Relaxed structures: TiPt8

In TiPt8, a fraction x of the Pt atoms was replaced by Au. Every composition used one cell of 9 atoms with 8 of these sites, and the atoms and the lattice relaxed.

TiPt8 (I4/mmm), relaxed in r2SCAN:
{"group": "I4/mmm", "cell": {"a": 8.35, "c": 3.912}, "sites": [["Pt", "8h", 0.1618, 0.1618, 0.5], ["Pt", "8i", 0, 0.329, 0], ["Ti", "2a", 0, 0, 0]]}

TiPt8 (I4/mmm), relaxed in HSE06:
{"group": "I4/mmm", "cell": {"a": 8.327, "c": 3.895}, "sites": [["Pt", "8h", 0.1616, 0.1616, 0.5], ["Pt", "8i", 0, 0.3291, 0], ["Ti", "2a", 0, 0, 0]]}

TiPt5Au3 (Imm2), relaxed in PBEsol:
{"group": "Imm2", "cell": {"a": 3.921, "b": 8.466, "c": 8.439}, "sites": [["Au", "2a", 0, 0, 0.3348], ["Au", "4d", 0, 0.3356, 0.3338], ["Pt", "2a", 0, 0, 0.6711], ["Pt", "4d", 0, 0.3277, 0.0016], ["Pt", "4d", 0, 0.3399, 0.6577], ["Ti", "2a", 0, 0, 0.0082]]}

TiPt5Au3 (Imm2), relaxed in HSE06:
{"group": "Imm2", "cell": {"a": 3.95, "b": 8.484, "c": 8.491}, "sites": [["Au", "2a", 0, 0, 0.3363], ["Au", "4d", 0, 0.3352, 0.3328], ["Pt", "2a", 0, 0, 0.6722], ["Pt", "4d", 0, 0.3264, 0.0015], ["Pt", "4d", 0, 0.3407, 0.6562], ["Ti", "2a", 0, 0, 0.0107]]}

TiPt4Au4 (Cm), relaxed in PBEsol:
{"group": "Cm", "cell": {"a": 12.029, "b": 3.927, "c": 8.499, "beta": 134.82}, "sites": [["Au", "2a", 0.0024, 0, 0.3362], ["Au", "2a", 0.1639, 0.5, 0.9981], ["Au", "2a", 0.3324, 0, 0.3333], ["Au", "2a", 0.3348, 0, 0.6679], ["Pt", "2a", 0.0032, 0, 0.6783], ["Pt", "2a", 0.1579, 0.5, 0.3157], ["Pt", "2a", 0.1739, 0.5, 0.6763], ["Pt", "2a", 0.3407, 0, 0.9957], ["Ti", "2a", 0.4907, 0.5, 0.9985]]}

TiPt4Au4 (Cm), relaxed in HSE06:
{"group": "Cm", "cell": {"a": 12.14, "b": 3.931, "c": 8.574, "beta": 134.83}, "sites": [["Au", "2a", 0.0034, 0, 0.3385], ["Au", "2a", 0.1645, 0.5, 0.9983], ["Au", "2a", 0.3334, 0, 0.3345], ["Au", "2a", 0.3341, 0, 0.6658], ["Pt", "2a", 0.0036, 0, 0.6806], ["Pt", "2a", 0.156, 0.5, 0.3113], ["Pt", "2a", 0.1758, 0.5, 0.6786], ["Pt", "2a", 0.3422, 0, 0.9957], ["Ti", "2a", 0.487, 0.5, 0.9968]]}

TiPtAu7 (Imm2), relaxed in PBEsol:
{"group": "Imm2", "cell": {"a": 4.009, "b": 8.587, "c": 8.696}, "sites": [["Au", "2a", 0, 0, 0.3299], ["Au", "4d", 0, 0.3326, 0.337], ["Au", "4d", 0, 0.3344, 0.0044], ["Au", "4d", 0, 0.3386, 0.6578], ["Pt", "2a", 0, 0, 0.686], ["Ti", "2a", 0, 0, 0.9859]]}

TiPtAu7 (Imm2), relaxed in HSE06:
{"group": "Imm2", "cell": {"a": 3.864, "b": 9.142, "c": 8.756}, "sites": [["Au", "2a", 0, 0, 0.3302], ["Au", "4d", 0, 0.3256, 0.3367], ["Au", "4d", 0, 0.34, 0.0075], ["Au", "4d", 0, 0.3432, 0.6544], ["Pt", "2a", 0, 0, 0.695], ["Ti", "2a", 0, 0, 0.9777]]}

TiAu8 (I4/mmm), relaxed in HSE06:
{"group": "I4/mmm", "cell": {"a": 8.91, "c": 3.942}, "sites": [["Au", "8h", 0.1606, 0.1606, 0.5], ["Au", "8i", 0, 0.3293, 0], ["Ti", "2a", 0, 0, 0]]}
